Sc4CoZnAlGa (R3m)

Sc4CoZnAlGa was built from Sc4CoZnGa2 (R-3m) by making a 1 + 1 superlattice of Ga and Al (0001) planes ({111} on the underlying cubic axes).

The geometry is from PBEsol (VASP, 450 eV cutoff) under symmetry constraints. Single-point runs followed with r2SCAN (GPAW). Values from the machine-learned potential SevenNet-0 follow a separate relaxation.

Computing times, on virtual CPUs of a shared Intel Xeon server
Method | k-points | One run
PBEsol (VASP) | 9×9×9 | not given
r2SCAN (GPAW) | 9×9×9 | 45 min on 8 CPUs
SevenNet-0 | n/a | under 1 s on 1 CPU
PBEsol+DMFT (w2dynamics) | 8×8×8 | not given
One run is the wall time to compute the 8-atom cell from scratch, at fixed geometry with those k-points, plus any analysis of its bands, orbitals and charges, which differs between methods. DMFT's k-points and times are for primitive cells, which can have fewer atoms, and one run covers its bands and all the iterations of its loop.

The density of states is a broadened average over interpolated bands, and can be 20% or more from the value at the Fermi level itself. The spins were started parallel, and another order may lie lower. The k-mesh alone can make changes of about 3% in the density of states, so its trend here is hardly resolved.

data_Sc4CoZnAlGa
_symmetry_space_group_name_H-M 'R3m'
_symmetry_Int_Tables_number 160
_cell_length_a 4.632
_cell_length_b 4.632
_cell_length_c 22.573
_cell_angle_alpha 90
_cell_angle_beta 90
_cell_angle_gamma 120
loop_
_atom_site_label
_atom_site_fract_x
_atom_site_fract_y
_atom_site_fract_z
Sc1 0 0 0.119
Sc2 0 0 0.8777
Sc3 0 0 0.3731
Sc4 0 0 0.6296
Co1 0 0 0.9964
Zn1 0 0 0.503
Al1 0 0 0.2485
Ga1 0 0 0.7525

Property | PBEsol | SevenNet-0 | r2SCAN
Formation energy (eV/atom) | −0.458 | −0.476 | n/a
Spin moment per atom (μB) | 0.07 | n/a | 0.08
Volume per atom (Å³) | 17.47 | 18.10 | n/a
Bulk modulus (GPa) | n/a | 74 | n/a
Density of states within 0.4 eV of E_F (states/eV per atom) | 0.59 | n/a | 0.44

It has no band gap in PBEsol. Dynamical mean-field theory (PBEsol+DMFT in w2dynamics; U = 7.3 eV and J = 0.88 eV on Co d) describes the paramagnet at 600 K. Such results depend on U and J. The paramagnet is a Fermi liquid. It has a mass enhancement of 1.5 and no large unscreened d moment.

At 0 K, SevenNet-0 finds no imaginary vibration in a supercell of 64 atoms.